Relaxed structures: Ti2MoSi2

In Ti2MoSi2, one Mo atom in 6 was replaced by Cr or W. All runs used one cell of 30 atoms, in which the atoms and the lattice relaxed.

Ti2MoSi2 (P4/mbm), relaxed in r2SCAN+rVV10:
{"group": "P4/mbm", "cell": {"a": 6.504, "c": 3.465}, "sites": [["Mo", "2b", 0, 0, 0.5], ["Si", "4h", 0.1284, 0.3716, 0.5], ["Ti", "4g", 0.1722, 0.6722, 0]]}

Cr substituting for Mo in Ti2MoSi2 (P4/mbm), 1 in 6, relaxed in r2SCAN:
{"group": "P4/m", "cell": {"a": 6.482, "c": 10.447}, "sites": [["Cr", "1a", 0, 0, 0], ["Mo", "1c", 0.5, 0.5, 0], ["Mo", "2g", 0, 0, 0.3335], ["Mo", "2h", 0.5, 0.5, 0.333], ["Si", "4j", 0.1252, 0.366, 0], ["Si", "8l", 0.1286, 0.3714, 0.3328], ["Ti", "4k", 0.172, 0.6721, 0.5], ["Ti", "8l", 0.1721, 0.6721, 0.1659]]}

Cr substituting for Mo in Ti2MoSi2 (P4/mbm), 1 in 6, relaxed in PBEsol:
{"group": "P4/m", "cell": {"a": 6.459, "c": 10.335}, "sites": [["Cr", "1a", 0, 0, 0], ["Mo", "1c", 0.5, 0.5, 0], ["Mo", "2g", 0, 0, 0.3331], ["Mo", "2h", 0.5, 0.5, 0.3333], ["Si", "4j", 0.1253, 0.3645, 0], ["Si", "8l", 0.1291, 0.3708, 0.3329], ["Ti", "4k", 0.1719, 0.6719, 0.5], ["Ti", "8l", 0.1722, 0.6712, 0.1661]]}

Cr substituting for Mo in Ti2MoSi2 (P4/mbm), 1 in 6, relaxed in r2SCAN+rVV10:
{"group": "P4/m", "cell": {"a": 6.474, "c": 10.414}, "sites": [["Cr", "1a", 0, 0, 0], ["Mo", "1c", 0.5, 0.5, 0], ["Mo", "2g", 0, 0, 0.3334], ["Mo", "2h", 0.5, 0.5, 0.3331], ["Si", "4j", 0.1251, 0.3659, 0], ["Si", "8l", 0.1286, 0.3714, 0.3328], ["Ti", "4k", 0.1721, 0.6721, 0.5], ["Ti", "8l", 0.1721, 0.6721, 0.1659]]}

Cr substituting for Mo in Ti2MoSi2 (P4/mbm), 1 in 6, relaxed in HSE06:
{"group": "P4/m", "cell": {"a": 6.452, "c": 10.423}, "sites": [["Cr", "1a", 0, 0, 0], ["Mo", "1c", 0.5, 0.5, 0], ["Mo", "2g", 0, 0, 0.3347], ["Mo", "2h", 0.5, 0.5, 0.3326], ["Si", "4j", 0.1262, 0.3671, 0], ["Si", "8l", 0.1292, 0.371, 0.3327], ["Ti", "4k", 0.1717, 0.6718, 0.5], ["Ti", "8l", 0.1713, 0.673, 0.1653]]}

W substituting for Mo in Ti2MoSi2 (P4/mbm), 1 in 6, relaxed in r2SCAN:
{"group": "P4/m", "cell": {"a": 6.513, "c": 10.421}, "sites": [["Mo", "1c", 0.5, 0.5, 0], ["Mo", "2g", 0, 0, 0.3325], ["Mo", "2h", 0.5, 0.5, 0.3336], ["Si", "4j", 0.1287, 0.3718, 0], ["Si", "8l", 0.1286, 0.3718, 0.3333], ["Ti", "4k", 0.172, 0.6723, 0.5], ["Ti", "8l", 0.1717, 0.6727, 0.1664], ["W", "1a", 0, 0, 0]]}

W substituting for Mo in Ti2MoSi2 (P4/mbm), 1 in 6, relaxed in PBEsol:
{"group": "P4/m", "cell": {"a": 6.491, "c": 10.304}, "sites": [["Mo", "1c", 0.5, 0.5, 0], ["Mo", "2g", 0, 0, 0.3326], ["Mo", "2h", 0.5, 0.5, 0.3335], ["Si", "4j", 0.1295, 0.3717, 0], ["Si", "8l", 0.1292, 0.3713, 0.3333], ["Ti", "4k", 0.1718, 0.6721, 0.5], ["Ti", "8l", 0.1714, 0.6725, 0.1664], ["W", "1a", 0, 0, 0]]}

W substituting for Mo in Ti2MoSi2 (P4/mbm), 1 in 6, relaxed in r2SCAN+rVV10:
{"group": "P4/m", "cell": {"a": 6.504, "c": 10.386}, "sites": [["Mo", "1c", 0.5, 0.5, 0], ["Mo", "2g", 0, 0, 0.3325], ["Mo", "2h", 0.5, 0.5, 0.3335], ["Si", "4j", 0.1287, 0.3719, 0], ["Si", "8l", 0.1286, 0.3718, 0.3333], ["Ti", "4k", 0.172, 0.6723, 0.5], ["Ti", "8l", 0.1717, 0.6727, 0.1664], ["W", "1a", 0, 0, 0]]}

W substituting for Mo in Ti2MoSi2 (P4/mbm), 1 in 6, relaxed in HSE06:
{"group": "P4/m", "cell": {"a": 6.481, "c": 10.403}, "sites": [["Mo", "1c", 0.5, 0.5, 0], ["Mo", "2g", 0, 0, 0.3325], ["Mo", "2h", 0.5, 0.5, 0.3337], ["Si", "4j", 0.1293, 0.3715, 0], ["Si", "8l", 0.129, 0.3713, 0.3333], ["Ti", "4k", 0.1718, 0.672, 0.5], ["Ti", "8l", 0.1715, 0.6722, 0.1666], ["W", "1a", 0, 0, 0]]}
